ZrRhPtAu (Pmmm)

ZrRhPtAu was derived from ScRhPtAu (Pmmm) by replacing Sc by Zr.

How was it computed?
Our DFT code relaxed the cell in r2SCAN, with our DFT code's soft PAW datasets, plane waves to 500 eV, Gaussian smearing of 0.1 eV. That geometry also served for RPA@r2SCAN (VASP). A copy was also relaxed with the hybrid HSE06 (our DFT code) and PBEsol (our DFT code).

Computing times, on virtual CPUs of a shared AMD EPYC server
Method | k-points | One run
r2SCAN (our DFT code) | 10×10×10 | 54 s on 1 CPU
PBEsol (our DFT code) | 10×10×10 | 41 s on 1 CPU
SCAN (VASP) | 10×10×10 | not given
SCAN+rVV10 (VASP) | 10×10×10 | not given
HSE06 (our DFT code) | 8×8×8 | 50 s on 4 CPUs
RPA@r2SCAN (VASP) | n/a | not given
PBEsol+DMFT (w2dynamics) | 10×10×10 | not given
One run is the wall time to compute the 4-atom cell from scratch, at fixed geometry with those k-points, plus any analysis of its bands, orbitals and charges, which differs between methods. The RPA's time for a cell covers about twenty starts of its program, on the primitive cell and several k-meshes, which count as one run. DMFT's k-points and times are for primitive cells, which can have fewer atoms, and one run covers its bands and all the iterations of its loop.

The RPA's numerical error is about 5 meV per atom in a crystal with a clear gap and 15 in one without, or at times three times that, so it doesn't resolve smaller differences. HSE06 tends to make a metal's bands too wide and its moments too large, so a GGA is often nearer to measurement. The density of states is a broadened average over interpolated bands, and can be 20% or more from the value at the Fermi level itself.

Where are the atoms?
data_ZrRhPtAu
_symmetry_space_group_name_H-M 'Pmmm'
_symmetry_Int_Tables_number 47
_cell_length_a 3.845
_cell_length_b 4.056
_cell_length_c 4.2
_cell_angle_alpha 90
_cell_angle_beta 90
_cell_angle_gamma 90
loop_
_atom_site_label
_atom_site_fract_x
_atom_site_fract_y
_atom_site_fract_z
Zr1 0 0 0
Rh1 0.5 0.5 0
Pt1 0.5 0 0.5
Au1 0 0.5 0.5

What is known of its stability?
At 0 K, r2SCAN finds no imaginary vibration at the zone centre.

What does the calculation predict?
Formation energy (eV/atom): r2SCAN gives −0.842, HSE06 gives −0.931, PBEsol gives −0.812, RPA@r2SCAN gives −0.807
Volume per atom (Å³): r2SCAN gives 16.38, HSE06 gives 16.23, PBEsol gives 16.05
Bulk modulus (GPa): HSE06 gives 217, PBEsol gives 224
Density of states at E_F (states/eV per atom): r2SCAN gives 0.11, HSE06 gives 0.08, PBEsol gives 0.11
Shear modulus (GPa): HSE06 gives 104, PBEsol gives 105
Debye temperature from elasticity (K): HSE06 gives 346, PBEsol gives 347

It has no band gap in r2SCAN. It has none in HSE06 either. Dynamical mean-field theory (PBEsol+DMFT in w2dynamics; U = 4.5 eV and J = 0.67 eV on Rh d) describes the paramagnet at 600 K. Such results depend on U and J. The paramagnet is a Fermi liquid. It has a mass enhancement of 1.0 and no large unscreened d moment.